Relaxed structures: Ga4BPAs4

In Ga4BPAs4, every P atom was replaced by N or Sb. Each began in the structure of Ga4BPAs4, and the atoms and the lattice relaxed within its symmetry.

Ga4BNAs4 (Imm2), unstable to distortion according to a learned potential, relaxed in PBEsol (VASP):
{"group": "Imm2", "cell": {"a": 3.691, "b": 3.745, "c": 26.618}, "sites": [["As", "2b", 0, 0.5, 0.3406], ["As", "2b", 0, 0.5, 0.5665], ["As", "2b", 0, 0.5, 0.7274], ["As", "2b", 0, 0.5, 0.9538], ["B", "2a", 0, 0, 0.1876], ["Ga", "2a", 0, 0, 0.0104], ["Ga", "2a", 0, 0, 0.397], ["Ga", "2a", 0, 0, 0.6235], ["Ga", "2a", 0, 0, 0.7839], ["N", "2b", 0, 0.5, 0.1593]]}

Ga4BSbAs4 (Imm2), relaxed in PBEsol (VASP):
{"group": "Imm2", "cell": {"a": 3.921, "b": 3.933, "c": 28.219}, "sites": [["As", "2a", 0, 0, 0.3466], ["As", "2a", 0, 0, 0.5509], ["As", "2a", 0, 0, 0.7442], ["As", "2a", 0, 0, 0.9487], ["B", "2b", 0, 0.5, 0.2049], ["Ga", "2b", 0, 0.5, 0.3975], ["Ga", "2b", 0, 0.5, 0.6014], ["Ga", "2b", 0, 0.5, 0.7956], ["Ga", "2b", 0, 0.5, 0.9996], ["Sb", "2a", 0, 0, 0.1607]]}
